Relaxed structures: GaS

Sheets with different numbers of (0001) layers were taken from layered GaS, stacked as in the bulk. Each sheet stands free in vacuum, and its atoms and in-plane lattice relaxed.

A sheet of GaS (R-3m), 1 layer, relaxed in r2SCAN+D3(BJ) (VASP):
4
Lattice="3.5833 0 0 -1.7916 3.1032 0 0 0 17.6208" pbc="T T F"
S 0 2.069 6.522
Ga 0 0 7.594
Ga 0 0 10.027
S 1.792 1.034 11.099

A sheet of GaS (R-3m), 1 layer, relaxed in rev-vdW-DF2 (VASP):
4
Lattice="3.6052 0 0 -1.8026 3.1222 0 0 0 17.6208" pbc="T T F"
S 0 2.081 6.497
Ga 0 0 7.587
Ga 0 0 10.034
S 1.803 1.041 11.124

A sheet of GaS (R-3m), 1 layer, relaxed in LDA (GPAW):
4
Lattice="3.558 0 0 -1.779 3.0813 0 0 0 17.6208" pbc="T T F"
S 0 2.054 6.513
Ga 0 0 7.604
Ga 0 0 10.017
S 1.779 1.027 11.108

A sheet of GaS (R-3m), 2 layers, relaxed in r2SCAN+D3(BJ) (VASP):
8
Lattice="3.5838 0 0 -1.7919 3.1036 0 0 0 25.3641" pbc="T T F"
S 0 2.069 6.515
Ga 0 0 7.586
Ga 0 0 10.017
S 1.792 1.035 11.085
S 0 0 14.279
Ga 1.792 1.035 15.348
Ga 1.792 1.035 17.778
S 0 2.069 18.85

A sheet of GaS (R-3m), 2 layers, relaxed in rev-vdW-DF2 (VASP):
8
Lattice="3.6089 0 0 -1.8045 3.1254 0 0 0 25.3641" pbc="T T F"
S 0 2.084 6.502
Ga 0 0 7.59
Ga 0 0 10.038
S 1.804 1.042 11.126
S 0 0 14.238
Ga 1.804 1.042 15.326
Ga 1.804 1.042 17.774
S 0 2.084 18.862

A sheet of GaS (R-3m), 2 layers, relaxed in LDA (GPAW):
8
Lattice="3.5609 0 0 -1.7804 3.0838 0 0 0 25.3641" pbc="T T F"
S 0 2.056 6.587
Ga 0 0 7.677
Ga 0 0 10.09
S 1.78 1.028 11.181
S 0 0 14.183
Ga 1.78 1.028 15.274
Ga 1.78 1.028 17.688
S 0 2.056 18.777

A sheet of GaS (R-3m), 3 layers, relaxed in r2SCAN+D3(BJ) (VASP):
12
Lattice="3.584 0 0 -1.792 3.1039 0 0 0 33.1075" pbc="T T F"
S 0 2.069 6.509
Ga 0 0 7.58
Ga 0 0 10.01
S 1.792 1.035 11.078
S 0 0 14.271
Ga 1.792 1.035 15.339
Ga 1.792 1.035 17.768
S 0 2.069 18.836
S 1.792 1.035 22.029
Ga 0 2.069 23.097
Ga 0 2.069 25.528
S 0 0 26.599

A sheet of GaS (R-3m), 3 layers, relaxed in rev-vdW-DF2 (VASP):
12
Lattice="3.6089 0 0 -1.8044 3.1254 0 0 0 33.1075" pbc="T T F"
S 0 2.084 6.476
Ga 0 0 7.564
Ga 0 0 10.013
S 1.804 1.042 11.102
S 0 0 14.241
Ga 1.804 1.042 15.329
Ga 1.804 1.042 17.778
S 0 2.084 18.867
S 1.804 1.042 22.006
Ga 0 2.084 23.094
Ga 0 2.084 25.544
S 0 0 26.632

A sheet of GaS (R-3m), 3 layers, relaxed in LDA (GPAW):
12
Lattice="3.5621 0 0 -1.781 3.0848 0 0 0 33.1075" pbc="T T F"
S 0 2.057 6.662
Ga 0 0 7.751
Ga 0 0 10.165
S 1.781 1.028 11.255
S 0 0 14.256
Ga 1.781 1.028 15.347
Ga 1.781 1.028 17.761
S 0 2.057 18.851
S 1.781 1.028 21.852
Ga 0 2.057 22.943
Ga 0 2.057 25.356
S 0 0 26.445
